Relaxed structures: InAl3As4

One point defect at a time was put into InAl3As4: In-on-Al antisite (site 3 of 3); In vacancy. The perfect cell has 32 atoms. Its lattice was held, and the atoms relaxed.

A neutral In-on-Al antisite (site 3 of 3) in InAl3As4 (R3m), 32-atom cell, relaxed in PBE (VASP):
{"group": "R3m", "cell": {"a": 8.261, "c": 40.54}, "sites": [["Al", "3a", 0, 0, 0.0026], ["Al", "3a", 0, 0, 0.75], ["Al", "9b", 0, 0.5, 0.4976], ["Al", "9b", 0.0022, 0.5011, 0.7493], ["Al", "9b", 0.1667, 0.3334, 0.3358], ["As", "3a", 0, 0, 0.1836], ["As", "3a", 0, 0, 0.4326], ["As", "3a", 0, 0, 0.6887], ["As", "3a", 0, 0, 0.9425], ["As", "9b", 0.0005, 0.5003, 0.9417], ["As", "9b", 0.001, 0.5005, 0.6883], ["As", "9b", 0.1667, 0.3334, 0.7696], ["As", "9b", 0.1743, 0.3486, 0.5183], ["In", "3a", 0, 0, 0.2493], ["In", "3a", 0, 0, 0.4975], ["In", "9b", 0.1676, 0.3351, 0.5836]]}

A neutral In vacancy in InAl3As4 (R3m), 32-atom cell, spin-polarized, relaxed in PBE (VASP):
{"group": "R3m", "cell": {"a": 8.261, "c": 40.54}, "sites": [["Al", "3a", 0, 0, 0.0032], ["Al", "3a", 0, 0, 0.4984], ["Al", "3a", 0, 0, 0.7487], ["Al", "9b", 0.003, 0.5015, 0.4987], ["Al", "9b", 0.0044, 0.5022, 0.0004], ["Al", "9b", 0.1671, 0.3343, 0.0837], ["As", "3a", 0, 0, 0.1814], ["As", "3a", 0, 0, 0.437], ["As", "3a", 0, 0, 0.6863], ["As", "3a", 0, 0, 0.9421], ["As", "9b", 0.0006, 0.5003, 0.4364], ["As", "9b", 0.0007, 0.5004, 0.1852], ["As", "9b", 0.0544, 0.5272, 0.9392], ["As", "9b", 0.1672, 0.3344, 0.0222], ["In", "9b", 0.0118, 0.5059, 0.252]]}
